Relaxed structures: RbKNb2O6

In RbKNb2O6, every Rb atom was replaced by Li, Na or Cs. Each began in the structure of RbKNb2O6, and the atoms and the lattice relaxed within its symmetry.

RbKNb2O6 (Amm2), relaxed in HSE06 (VASP):
{"group": "Amm2", "cell": {"a": 7.9, "b": 5.794, "c": 5.835}, "sites": [["K", "2b", 0.5, 0, 0.0082], ["Nb", "4c", 0.2521, 0, 0.5258], ["O", "2a", 0, 0, 0.4839], ["O", "2b", 0.5, 0, 0.4776], ["O", "8f", 0.2546, 0.2406, 0.7319], ["Rb", "2a", 0, 0, 0.0049]]}

RbKNb2O6 (Amm2), relaxed in PBEsol (VASP):
{"group": "Amm2", "cell": {"a": 7.949, "b": 5.733, "c": 5.754}, "sites": [["K", "2b", 0.5, 0, 0.0051], ["Nb", "4c", 0.252, 0, 0.5193], ["O", "2a", 0, 0, 0.4863], ["O", "2b", 0.5, 0, 0.4815], ["O", "8f", 0.2543, 0.2458, 0.7351], ["Rb", "2a", 0, 0, 0.0023]]}

RbKNb2O6 (Amm2), relaxed in r2SCAN (VASP):
{"group": "Amm2", "cell": {"a": 7.956, "b": 5.78, "c": 5.811}, "sites": [["K", "2b", 0.5, 0, 0.0064], ["Nb", "4c", 0.2522, 0, 0.5229], ["O", "2a", 0, 0, 0.4855], ["O", "2b", 0.5, 0, 0.4794], ["O", "8f", 0.2548, 0.2435, 0.7334], ["Rb", "2a", 0, 0, 0.0034]]}

RbKNb2O6 (Amm2), relaxed in MS0 (VASP):
{"group": "Amm2", "cell": {"a": 7.898, "b": 5.855, "c": 5.908}, "sites": [["K", "2b", 0.5, 0, 0.0103], ["Nb", "4c", 0.2524, 0, 0.5292], ["O", "2a", 0, 0, 0.4816], ["O", "2b", 0.5, 0, 0.4739], ["O", "8f", 0.255, 0.239, 0.7308], ["Rb", "2a", 0, 0, 0.0066]]}

KLiNb2O6 (Amm2), unstable to distortion according to a learned potential, relaxed in PBEsol (VASP):
{"group": "Amm2", "cell": {"a": 7.827, "b": 5.596, "c": 5.731}, "sites": [["K", "2b", 0.5, 0, 0.9958], ["Li", "2a", 0, 0, 0.1205], ["Nb", "4c", 0.2468, 0, 0.511], ["O", "2a", 0, 0, 0.4561], ["O", "2b", 0.5, 0, 0.4756], ["O", "8f", 0.2426, 0.2454, 0.221]]}

KLiNb2O6 (Amm2), unstable to distortion according to a learned potential, relaxed in r2SCAN (VASP):
{"group": "Amm2", "cell": {"a": 7.831, "b": 5.619, "c": 5.774}, "sites": [["K", "2b", 0.5, 0, 0.9961], ["Li", "2a", 0, 0, 0.124], ["Nb", "4c", 0.2465, 0, 0.5133], ["O", "2a", 0, 0, 0.4544], ["O", "2b", 0.5, 0, 0.475], ["O", "8f", 0.242, 0.2462, 0.2195]]}

KLiNb2O6 (Amm2), unstable to distortion according to a learned potential, relaxed in MS0 (VASP):
{"group": "Amm2", "cell": {"a": 7.785, "b": 5.644, "c": 5.835}, "sites": [["K", "2b", 0.5, 0, 0.999], ["Li", "2a", 0, 0, 0.1285], ["Nb", "4c", 0.246, 0, 0.5177], ["O", "2a", 0, 0, 0.4482], ["O", "2b", 0.5, 0, 0.4723], ["O", "8f", 0.2413, 0.2484, 0.2176]]}

KNaNb2O6 (Amm2), relaxed in HSE06 (VASP):
{"group": "Amm2", "cell": {"a": 7.839, "b": 5.652, "c": 5.696}, "sites": [["K", "2b", 0.5, 0, 0.0024], ["Na", "2a", 0, 0, 0.0383], ["Nb", "4c", 0.2471, 0, 0.5178], ["O", "2a", 0, 0, 0.4704], ["O", "2b", 0.5, 0, 0.4818], ["O", "8f", 0.2442, 0.248, 0.7314]]}

KNaNb2O6 (Amm2), relaxed in PBEsol (VASP):
{"group": "Amm2", "cell": {"a": 7.873, "b": 5.639, "c": 5.667}, "sites": [["K", "2b", 0.5, 0, 0.0015], ["Na", "2a", 0, 0, 0.0325], ["Nb", "4c", 0.2476, 0, 0.514], ["O", "2a", 0, 0, 0.4737], ["O", "2b", 0.5, 0, 0.4832], ["O", "8f", 0.2449, 0.2496, 0.2338]]}

KNaNb2O6 (Amm2), relaxed in r2SCAN (VASP):
{"group": "Amm2", "cell": {"a": 7.875, "b": 5.661, "c": 5.704}, "sites": [["K", "2b", 0.5, 0, 0.0018], ["Na", "2a", 0, 0, 0.0397], ["Nb", "4c", 0.2472, 0, 0.5164], ["O", "2a", 0, 0, 0.4705], ["O", "2b", 0.5, 0, 0.4821], ["O", "8f", 0.2443, 0.2496, 0.7318]]}

KNaNb2O6 (Amm2), relaxed in MS0 (VASP):
{"group": "Amm2", "cell": {"a": 7.839, "b": 5.695, "c": 5.746}, "sites": [["K", "2b", 0.5, 0, 0.0055], ["Na", "2a", 0, 0, 0.0369], ["Nb", "4c", 0.2467, 0, 0.5216], ["O", "2a", 0, 0, 0.4657], ["O", "2b", 0.5, 0, 0.4801], ["O", "8f", 0.2436, 0.2471, 0.7307]]}

CsKNb2O6 (Amm2), unstable to distortion according to a learned potential, relaxed in PBEsol (VASP):
{"group": "Amm2", "cell": {"a": 7.949, "b": 5.873, "c": 5.906}, "sites": [["Cs", "2a", 0, 0, 0.0049], ["K", "2b", 0.5, 0, 0.009], ["Nb", "4c", 0.2554, 0, 0.5267], ["O", "2a", 0, 0, 0.4888], ["O", "2b", 0.5, 0, 0.4727], ["O", "8f", 0.2617, 0.2392, 0.7313]]}

CsKNb2O6 (Amm2), unstable to distortion according to a learned potential, relaxed in r2SCAN (VASP):
{"group": "Amm2", "cell": {"a": 7.928, "b": 5.969, "c": 6.018}, "sites": [["Cs", "2a", 0, 0, 0.0072], ["K", "2b", 0.5, 0, 0.0117], ["Nb", "4c", 0.256, 0, 0.5315], ["O", "2a", 0, 0, 0.488], ["O", "2b", 0.5, 0, 0.4679], ["O", "8f", 0.263, 0.2348, 0.729]]}

CsKNb2O6 (Amm2), unstable to distortion according to a learned potential, relaxed in MS0 (VASP):
{"group": "Amm2", "cell": {"a": 7.76, "b": 6.167, "c": 6.242}, "sites": [["Cs", "2a", 0, 0, 0.0131], ["K", "2b", 0.5, 0, 0.0195], ["Nb", "4c", 0.2562, 0, 0.5406], ["O", "2a", 0, 0, 0.481], ["O", "2b", 0.5, 0, 0.4566], ["O", "8f", 0.2635, 0.2255, 0.7257]]}

CsKNb2O6 (Amm2), held on the lattice of RbKNb2O6, relaxed in HSE06 (VASP):
{"group": "Amm2", "cell": {"a": 7.901, "b": 5.793, "c": 5.833}, "sites": [["Cs", "2a", 0, 0, 0.0042], ["K", "2b", 0.5, 0, 0.007], ["Nb", "4c", 0.2556, 0, 0.526], ["O", "2a", 0, 0, 0.4893], ["O", "2b", 0.5, 0, 0.4736], ["O", "8f", 0.2622, 0.24, 0.732]]}

CsKNb2O6 (Amm2), held on the lattice of RbKNb2O6, relaxed in PBEsol (VASP):
{"group": "Amm2", "cell": {"a": 7.949, "b": 5.733, "c": 5.754}, "sites": [["Cs", "2a", 0, 0, 0.0017], ["K", "2b", 0.5, 0, 0.0041], ["Nb", "4c", 0.2553, 0, 0.5195], ["O", "2a", 0, 0, 0.4905], ["O", "2b", 0.5, 0, 0.4783], ["O", "8f", 0.2618, 0.2451, 0.7351]]}

CsKNb2O6 (Amm2), held on the lattice of RbKNb2O6, relaxed in r2SCAN (VASP):
{"group": "Amm2", "cell": {"a": 7.956, "b": 5.78, "c": 5.812}, "sites": [["Cs", "2a", 0, 0, 0.0029], ["K", "2b", 0.5, 0, 0.0053], ["Nb", "4c", 0.2559, 0, 0.5231], ["O", "2a", 0, 0, 0.4905], ["O", "2b", 0.5, 0, 0.4753], ["O", "8f", 0.263, 0.2427, 0.7335]]}

CsKNb2O6 (Amm2), held on the lattice of RbKNb2O6, relaxed in MS0 (VASP):
{"group": "Amm2", "cell": {"a": 7.9, "b": 5.853, "c": 5.906}, "sites": [["Cs", "2a", 0, 0, 0.0056], ["K", "2b", 0.5, 0, 0.0089], ["Nb", "4c", 0.256, 0, 0.5293], ["O", "2a", 0, 0, 0.4878], ["O", "2b", 0.5, 0, 0.4694], ["O", "8f", 0.2631, 0.2382, 0.7309]]}
